Relaxed structures: ScGe2SbTe5

Hydrostatic pressure was applied to ScGe2SbTe5. The atoms and the lattice relaxed at each pressure.

ScGe2SbTe5 (P3m1), at 0.5 GPa, relaxed in rev-vdW-DF2 (Quantum ESPRESSO):
{"group": "P3m1", "cell": {"a": 4.2, "c": 16.973}, "sites": [["Ge", "1b", "1/3", "2/3", 0.8989], ["Ge", "1c", "2/3", "1/3", 0.1036], ["Sb", "1a", 0, 0, 0.3251], ["Sc", "1a", 0, 0, 0.6816], ["Te", "1a", 0, 0, 0.9928], ["Te", "1b", "1/3", "2/3", 0.1967], ["Te", "1b", "1/3", "2/3", 0.5897], ["Te", "1c", "2/3", "1/3", 0.4257], ["Te", "1c", "2/3", "1/3", 0.7859]]}

ScGe2SbTe5 (P3m1), at 1 GPa, relaxed in rev-vdW-DF2 (Quantum ESPRESSO):
{"group": "P3m1", "cell": {"a": 4.186, "c": 16.911}, "sites": [["Ge", "1b", "1/3", "2/3", 0.8988], ["Ge", "1c", "2/3", "1/3", 0.1038], ["Sb", "1a", 0, 0, 0.3256], ["Sc", "1a", 0, 0, 0.6812], ["Te", "1a", 0, 0, 0.9928], ["Te", "1b", "1/3", "2/3", 0.1969], ["Te", "1b", "1/3", "2/3", 0.5887], ["Te", "1c", "2/3", "1/3", 0.4266], ["Te", "1c", "2/3", "1/3", 0.7856]]}

ScGe2SbTe5 (P3m1), at 2 GPa, relaxed in rev-vdW-DF2 (Quantum ESPRESSO):
{"group": "P3m1", "cell": {"a": 4.158, "c": 16.797}, "sites": [["Ge", "1b", "1/3", "2/3", 0.8986], ["Ge", "1c", "2/3", "1/3", 0.1037], ["Sb", "1a", 0, 0, 0.326], ["Sc", "1a", 0, 0, 0.6807], ["Te", "1a", 0, 0, 0.993], ["Te", "1b", "1/3", "2/3", 0.1973], ["Te", "1b", "1/3", "2/3", 0.5872], ["Te", "1c", "2/3", "1/3", 0.4279], ["Te", "1c", "2/3", "1/3", 0.7854]]}
